Relaxed structures: InSbSeTe2

In InSbSeTe2, one Te atom in 14 (6-fold site) was replaced by As or I. All runs used one cell of 35 atoms, in which the atoms and the lattice relaxed.

InSbSeTe2 (R3m), relaxed in r2SCAN+D3(BJ) (VASP):
{"group": "R3m", "cell": {"a": 4.208, "c": 29.541}, "sites": [["In", "3a", 0, 0, 0.6002], ["Sb", "3a", 0, 0, 0.4011], ["Se", "3a", 0, 0, 0.7827], ["Te", "3a", 0, 0, 0.216], ["Te", "3a", 0, 0, 0]]}

As substituting for Te (6-fold site) in InSbSeTe2 (R3m), 1 in 14, relaxed in r2SCAN+D3(BJ) (VASP):
{"group": "R3", "cell": {"a": 11.065, "c": 29.65}, "sites": [["As", "3a", 0, 0, 0.9934], ["In", "3a", 0, 0, 0.4033], ["In", "9b", 0.0476, 0.8043, 0.0652], ["In", "9b", 0.1399, 0.4263, 0.3992], ["Sb", "3a", 0, 0, 0.5936], ["Sb", "9b", 0.049, 0.8053, 0.264], ["Sb", "9b", 0.156, 0.4471, 0.6051], ["Se", "3a", 0, 0, 0.2164], ["Se", "9b", 0.0465, 0.8122, 0.8844], ["Se", "9b", 0.1579, 0.4311, 0.2152], ["Te", "3a", 0, 0, 0.7828], ["Te", "9b", 0.0498, 0.8071, 0.6674], ["Te", "9b", 0.0517, 0.8097, 0.4525], ["Te", "9b", 0.1423, 0.429, 0.001], ["Te", "9b", 0.1457, 0.4336, 0.7828]]}

As substituting for Te (6-fold site) in InSbSeTe2 (R3m), 1 in 14, relaxed in PBE+D3(BJ) (VASP):
{"group": "R3", "cell": {"a": 11.118, "c": 27.977}, "sites": [["As", "3a", 0, 0, 0.0001], ["In", "3a", 0, 0, 0.5943], ["In", "9b", 0.0521, 0.2418, 0.2636], ["In", "9b", 0.1518, 0.7113, 0.6029], ["Sb", "3a", 0, 0, 0.4058], ["Sb", "9b", 0.0441, 0.2247, 0.066], ["Sb", "9b", 0.1454, 0.72, 0.4043], ["Se", "3a", 0, 0, 0.7893], ["Se", "9b", 0.0417, 0.2402, 0.4552], ["Se", "9b", 0.1465, 0.7123, 0.7876], ["Te", "3a", 0, 0, 0.2096], ["Te", "9b", 0.0463, 0.2341, 0.6666], ["Te", "9b", 0.0479, 0.2378, 0.8769], ["Te", "9b", 0.1316, 0.7049, 0.21], ["Te", "9b", 0.1448, 0.7127, 0.0004]]}

I substituting for Te (6-fold site) in InSbSeTe2 (R3m), 1 in 14, relaxed in r2SCAN+D3(BJ) (VASP):
{"group": "R3", "cell": {"a": 11.186, "c": 29.485}, "sites": [["I", "3a", 0, 0, 0.9985], ["In", "3a", 0, 0, 0.3991], ["In", "9b", 0.0523, 0.8028, 0.0694], ["In", "9b", 0.1441, 0.4333, 0.4005], ["Sb", "3a", 0, 0, 0.5997], ["Sb", "9b", 0.0383, 0.8051, 0.2655], ["Sb", "9b", 0.1318, 0.4142, 0.5956], ["Se", "3a", 0, 0, 0.2174], ["Se", "9b", 0.0526, 0.8062, 0.8829], ["Se", "9b", 0.1452, 0.4313, 0.2162], ["Te", "3a", 0, 0, 0.7867], ["Te", "9b", 0.0482, 0.8094, 0.6668], ["Te", "9b", 0.0547, 0.8172, 0.4523], ["Te", "9b", 0.1426, 0.4242, 0.9999], ["Te", "9b", 0.1459, 0.4306, 0.7837]]}

I substituting for Te (6-fold site) in InSbSeTe2 (R3m), 1 in 14, relaxed in PBE+D3(BJ) (VASP):
{"group": "R3", "cell": {"a": 11.191, "c": 28.328}, "sites": [["I", "3a", 0, 0, 0.9983], ["In", "3a", 0, 0, 0.4012], ["In", "9b", 0.0518, 0.8026, 0.0718], ["In", "9b", 0.1439, 0.4319, 0.4023], ["Sb", "3a", 0, 0, 0.5981], ["Sb", "9b", 0.0428, 0.808, 0.2635], ["Sb", "9b", 0.134, 0.4181, 0.5935], ["Se", "3a", 0, 0, 0.2119], ["Se", "9b", 0.0494, 0.8071, 0.8777], ["Se", "9b", 0.1443, 0.428, 0.2112], ["Te", "3a", 0, 0, 0.7913], ["Te", "9b", 0.0478, 0.809, 0.6663], ["Te", "9b", 0.0542, 0.8171, 0.4578], ["Te", "9b", 0.142, 0.4259, 0.9998], ["Te", "9b", 0.1453, 0.43, 0.7891]]}
